PbGe2SeTe2 (Immm)

PbGe2SeTe2 was built from SnGe2SeTe2 (Immm; itself made from GeTe by substitution) by replacing Sn by Pb.

We optimised the atoms and lattice with plane-wave r2SCAN in VASP, keeping the symmetry. We then ran the hybrid HSE06 (VASP) on the result. For comparison we relaxed it with PBEsol (VASP) and the machine-learned potential PET-OMat-S.

Computing times, on virtual CPUs of a shared Intel Xeon server
Method | k-points | One run
r2SCAN (VASP) | 9×9×9 | not given
r2SCAN (GPAW) | 9×9×9 | 6.3 min on 8 CPUs
PBEsol (VASP) | 9×9×9 | not given
LAK (VASP) | 9×9×9 | not given
TM (VASP) | 9×9×9 | not given
TPSSh (VASP) | 4×4×4 | not given
HSE06 (VASP) | 5×5×5 | not given
PET-OMat-S | n/a | under 1 s on 1 CPU
One run is the wall time to compute the 6-atom cell from scratch, at fixed geometry with those k-points, plus any analysis of its bands, orbitals and charges, which differs between methods. Semilocal runs correct the energies, forces and stresses of TPSSh (VASP) for a coarse k-mesh, and a single run's time leaves them out.

A machine-learned potential finds that this structure, once disturbed, distorts and gains at least 27 meV per atom. Spin-orbit coupling is left out of the properties listed below, though the crystal holds Pb and Te.

The crystal is orthorhombic (Immm). Its primitive cell in POSCAR format:
PbGe2SeTe2
1.0
-4.2625 0 0
0 6.0377 0
2.1313 -3.0189 -6.4438
Ge Se Pb Te
2 1 1 2
Direct
0.3445 0.3445 0.6891
0.6555 0.6555 0.3109
0 0.5 0
0 0 0
0.6854 0.1854 0.3709
0.3146 0.8146 0.6291

Ge has 2 Se at 2.93 and 4 Te at 2.96 to 3.04 Å.

At 0 K, PET-OMat-S finds it unstable, with imaginary vibration at the zone centre (down to 92i cm⁻¹).

Property | Method and value
Band gap (eV) | r2SCAN gives 0.59, HSE06 gives 0.76, PBEsol gives 0.28
Formation energy (eV/atom) | r2SCAN gives −0.181, PBEsol gives −0.204, PET-OMat-S gives −0.203
Volume per atom (Å³) | r2SCAN gives 27.64, PBEsol gives 26.61, PET-OMat-S gives 28.21

In r2SCAN the gap is direct; the valence edge is mainly Te p and Ge s; the conduction edge is mainly Ge p and Pb p.